Crystal record: YAuH2O4 (Pm)

YAuH2O4 was built from YHO2 (Pmn21) by replacing 50% of the Y by Au in an ordered pattern.

We optimised the atoms and lattice with plane-wave PBE in VASP, keeping the symmetry. For comparison we relaxed it with the machine-learned potential MACE-MPA-0.

Computing times, on virtual CPUs of a shared server
Method | k-points | One run
PBE (VASP) | 12×8×7 | 5.1 min on 1 CPU
r2SCAN (VASP) | 12×8×7 | 3.6 min on 4 CPUs
MACE-MPA-0 | n/a | under 1 s on 1 CPU
One run is the wall time to compute the 8-atom cell from scratch, at fixed geometry with those k-points, plus any analysis of its bands, orbitals and charges, which differs between methods.

A machine-learned potential finds that this structure, once disturbed, distorts and gains at least 114 meV per atom. The density of states is a broadened average over interpolated bands, and can be 20% or more from the value at the Fermi level itself.

The crystal is monoclinic (Pm). Its primitive cell in fractional coordinates:
a, b, c = 3.677, 4.671, 5.201 Å; α, β, γ = 94.26°, 90°, 90°
H 0.5 0.1829 0.9578
H 0 0.8075 0.4692
O 0.5 0.0068 0.8303
O 0 0.5194 0.6384
O 0 0.9675 0.3465
O 0.5 0.4982 0.1192
Au 0 0.7288 0.9939
Y 0.5 0.2888 0.4902

Property | Method and value
Formation energy (eV/atom) | PBE gives −1.378, MACE-MPA-0 gives −1.526
Volume per atom (Å³) | PBE gives 11.13, MACE-MPA-0 gives 11.07
Density of states within 0.4 eV of E_F (states/eV per atom) | PBE gives 0.32

It has no band gap in PBE, and the states at the Fermi level are mainly Au d and O p.

At 0 K, MACE-MPA-0 finds it unstable, with imaginary vibration at the zone centre (down to 298i cm⁻¹).